Relaxed structures: WMoS4

In WMoS4, one S atom in 16 (next to 3 W) was replaced by P, Cl or I. All runs used one cell of 24 atoms, in which the atoms and the lattice relaxed.

P substituting for S (next to 3 W) in WMoS4 (P-6m2), 1 in 16, relaxed in PBE+D3(BJ) (VASP):
{"group": "P3m1", "cell": {"a": 6.325, "c": 11.901}, "sites": [["Mo", "1c", "2/3", "1/3", 0.0016], ["Mo", "3d", 0.1665, 0.3331, 0.0026], ["P", "1c", "2/3", "1/3", 0.364], ["S", "1b", "1/3", "2/3", 0.133], ["S", "1b", "1/3", "2/3", 0.8716], ["S", "1c", "2/3", "1/3", 0.6297], ["S", "3d", 0.1663, 0.3326, 0.3668], ["S", "3d", 0.1679, 0.3358, 0.6294], ["S", "3d", 0.3326, 0.1663, 0.8711], ["S", "3d", 0.3355, 0.1678, 0.1332], ["W", "1b", "1/3", "2/3", 0.4974], ["W", "3d", 0.3343, 0.1671, 0.4976]]}

I substituting for S (next to 3 W) in WMoS4 (P-6m2), 1 in 16, relaxed in PBE+D3(BJ) (VASP):
{"group": "P3m1", "cell": {"a": 6.324, "c": 12.358}, "sites": [["I", "1c", "2/3", "1/3", 0.3403], ["Mo", "1c", "2/3", "1/3", 0.9965], ["Mo", "3d", 0.1671, 0.3342, 0.9956], ["S", "1b", "1/3", "2/3", 0.1233], ["S", "1b", "1/3", "2/3", 0.8691], ["S", "1c", "2/3", "1/3", 0.6315], ["S", "3d", 0.1662, 0.3323, 0.6358], ["S", "3d", 0.1667, 0.3335, 0.3797], ["S", "3d", 0.3311, 0.1656, 0.1221], ["S", "3d", 0.3339, 0.167, 0.8695], ["W", "1b", "1/3", "2/3", 0.5071], ["W", "3d", 0.328, 0.164, 0.5081]]}
